Crystal record: SmFe9Hg4 (I4/mcm)

The starting structure is that of SrCu9Sn4 (I4/mcm), with Sr replaced by Sm, Cu replaced by Fe, and Sn replaced by Hg.

Method
VASP relaxed the atoms and the lattice in PBE, with PBE PAW potentials (Fe_pv, Sm_3, Hg), a 520 eV cutoff, Gaussian smearing of 0.1 eV and 4×4×4 k-points along the computed cell's own vectors. The spins are collinear and spin–orbit coupling is left out, so no moment has an orbital part. An atom's moment is the part within a sphere round it, so the atoms' moments needn't add up to the cell's. In a test, such moments on V to Ni lay typically 0.2 to 0.4 μB from measured ordered moments.

Computing times, on virtual CPUs of a shared server
Method | k-points | Work | Runs | Total CPU time
PBE (VASP) | 4×4×4 | 1 cell of 28 atoms, relaxed | 3 | 3.7 h
A total includes any relaxation, mostly from another method's geometry, and further runs for band edges, spin states, other properties or references, whose cells and meshes can differ.

The 4f electrons of Sm are frozen in the core, as in Sm³⁺, so no computed moment includes theirs. By Hund's rules the free ion has 0.71 μB, from spin and orbit together, and a crystal's field can lower that. The PBE formation energy is against the pure elements, each relaxed by the same method, and has no fitted corrections. In a test on known compounds, such values lay typically 0.05 eV per atom from measured enthalpies, and over 0.18 in one case of ten.

Structure
The crystal is tetragonal (I4/mcm). Its 28-atom cell in JSON:
{"lattice_angstrom": [[-4.3235, 4.3235, 6.123], [4.3235, -4.3235, 6.123], [4.3235, 4.3235, -6.123]], "species": ["Fe", "Fe", "Fe", "Fe", "Fe", "Fe", "Fe", "Fe", "Fe", "Fe", "Fe", "Fe", "Fe", "Fe", "Fe", "Fe", "Fe", "Fe", "Sm", "Sm", "Hg", "Hg", "Hg", "Hg", "Hg", "Hg", "Hg", "Hg"], "fractional": [[0.4288, 0.9288, 0.6992], [0.2296, 0.7296, 0.3008], [0.9288, 0.2296, 0.5], [0.7296, 0.4288, 0.5], [0.5712, 0.0712, 0.3008], [0.7704, 0.2704, 0.6992], [0.0712, 0.7704, 0.5], [0.2704, 0.5712, 0.5], [0.054, 0.2102, 0.2642], [0.946, 0.7898, 0.7358], [0.554, 0.2898, 0.8439], [0.446, 0.7102, 0.1561], [0.7898, 0.054, 0.8439], [0.2102, 0.946, 0.1561], [0.7102, 0.554, 0.2642], [0.2898, 0.446, 0.7358], [0.0, 0.5, 0.5], [0.5, 0.0, 0.5], [0.75, 0.75, 0.0], [0.25, 0.25, 0.0], [0.0605, 0.5605, 0.8839], [0.6767, 0.1767, 0.1161], [0.5605, 0.6767, 0.5], [0.1767, 0.0605, 0.5], [0.9395, 0.4395, 0.1161], [0.3233, 0.8233, 0.8839], [0.4395, 0.3233, 0.5], [0.8233, 0.9395, 0.5]]}

Spin moments in μB, without the 4f electrons of Sm, in the same order of atoms:
PBE: 2.41 2.41 2.41 2.41 2.41 2.41 2.41 2.41 2.64 2.64 2.64 2.64 2.64 2.64 2.64 2.64 2.12 2.12 −0.27 −0.27 −0.06 −0.06 −0.06 −0.06 −0.06 −0.06 −0.06 −0.06

Results
Property | Method and value
Net spin moment of the 28-atom cell, without the 4f electrons of Sm | PBE gives 42.34 μB
Formation energy | PBE gives 0.234 eV/atom
Volume | PBE gives 16.35 Å³ per atom

In PBE the state given has parallel spins, and no gap or one of under 0.1 eV. Its spins started with sizes of 3 μB on Fe. The crystal was relaxed from a start with parallel spins. No other order was tried, so the true one is left open. The relaxation kept the symmetry of the atoms and their starting spins. Any distortions of under 0.02 Å were then averaged out.

As the formation energy is positive, the crystal is unstable against its elements in this method.